Relaxed structures: Sr2ZnGe2OS6

In Sr2ZnGe2OS6, a fraction x of the Zn atoms was replaced by Cd. Every composition used one cell of 24 atoms with 2 of these sites, and the atoms and the lattice relaxed.

Sr2ZnGe2OS6 (P-421m), relaxed in HSE06 (our DFT code):
{"group": "P-42_1m", "cell": {"a": 9.47, "c": 6.22}, "sites": [["Ge", "4e", 0.1259, 0.3741, 0.0753], ["O", "2c", 0, 0.5, 0.1912], ["S", "4e", 0.1336, 0.3664, 0.7295], ["S", "8f", 0.0625, 0.1777, 0.2424], ["Sr", "4e", 0.159, 0.659, 0.5009], ["Zn", "2a", 0, 0, 0]]}

Sr2ZnGe2OS6 (P-421m), relaxed in PBEsol (our DFT code):
{"group": "P-42_1m", "cell": {"a": 9.381, "c": 6.118}, "sites": [["Ge", "4e", 0.1278, 0.3722, 0.0775], ["O", "2c", 0, 0.5, 0.2011], ["S", "4e", 0.1347, 0.3653, 0.7252], ["S", "8f", 0.0634, 0.1736, 0.2484], ["Sr", "4e", 0.157, 0.657, 0.4991], ["Zn", "2a", 0, 0, 0]]}

Sr2ZnGe2OS6 (P-421m), relaxed in vdW-DF3-opt2 (Quantum ESPRESSO):
{"group": "P-42_1m", "cell": {"a": 9.404, "c": 6.147}, "sites": [["Ge", "4e", 0.1276, 0.3724, 0.0789], ["O", "2c", 0, 0.5, 0.2022], ["S", "4e", 0.1351, 0.3649, 0.7278], ["S", "8f", 0.0633, 0.1735, 0.2492], ["Sr", "4e", 0.1568, 0.6568, 0.4994], ["Zn", "2a", 0, 0, 0]]}

Sr4ZnCdGe4O2S12 (P-4), relaxed in PBEsol (our DFT code):
{"group": "P-4", "cell": {"a": 9.482, "c": 6.137}, "sites": [["Cd", "1a", 0, 0, 0], ["Ge", "4h", 0.1284, 0.3754, 0.0854], ["O", "2g", 0, 0.5, 0.2078], ["S", "4h", 0.067, 0.1836, 0.2688], ["S", "4h", 0.1317, 0.3621, 0.7342], ["S", "4h", 0.3275, 0.4399, 0.2492], ["Sr", "4h", 0.1591, 0.6524, 0.5041], ["Zn", "1c", 0.5, 0.5, 0]]}

Sr4ZnCdGe4O2S12 (P-4), relaxed in r2SCAN (our DFT code):
{"group": "P-4", "cell": {"a": 9.551, "c": 6.228}, "sites": [["Cd", "1a", 0, 0, 0], ["Ge", "4h", 0.1273, 0.3768, 0.0849], ["O", "2g", 0, 0.5, 0.2022], ["S", "4h", 0.0664, 0.1862, 0.2635], ["S", "4h", 0.1314, 0.3632, 0.74], ["S", "4h", 0.3251, 0.4412, 0.244], ["Sr", "4h", 0.1604, 0.654, 0.505], ["Zn", "1c", 0.5, 0.5, 0]]}

Sr4ZnCdGe4O2S12 (P-4), relaxed in vdW-DF3-opt2 (Quantum ESPRESSO):
{"group": "P-4", "cell": {"a": 9.505, "c": 6.17}, "sites": [["Cd", "1a", 0, 0, 0], ["Ge", "4h", 0.1283, 0.3755, 0.087], ["O", "2g", 0, 0.5, 0.209], ["S", "4h", 0.0668, 0.1837, 0.2702], ["S", "4h", 0.1321, 0.3617, 0.7371], ["S", "4h", 0.3277, 0.44, 0.25], ["Sr", "4h", 0.1591, 0.652, 0.5049], ["Zn", "1c", 0.5, 0.5, 0]]}

Sr2CdGe2OS6 (P-421m), relaxed in PBEsol (our DFT code):
{"group": "P-42_1m", "cell": {"a": 9.592, "c": 6.147}, "sites": [["Cd", "2a", 0, 0, 0], ["Ge", "4e", 0.1251, 0.3749, 0.0947], ["O", "2c", 0, 0.5, 0.2169], ["S", "4e", 0.1343, 0.3657, 0.744], ["S", "8f", 0.0634, 0.1823, 0.2704], ["Sr", "4e", 0.1544, 0.6544, 0.511]]}

Sr2CdGe2OS6 (P-421m), relaxed in r2SCAN (our DFT code):
{"group": "P-42_1m", "cell": {"a": 9.665, "c": 6.241}, "sites": [["Cd", "2a", 0, 0, 0], ["Ge", "4e", 0.1238, 0.3762, 0.0949], ["O", "2c", 0, 0.5, 0.2119], ["S", "4e", 0.1336, 0.3664, 0.7506], ["S", "8f", 0.0623, 0.1849, 0.2654], ["Sr", "4e", 0.1558, 0.6558, 0.5122]]}
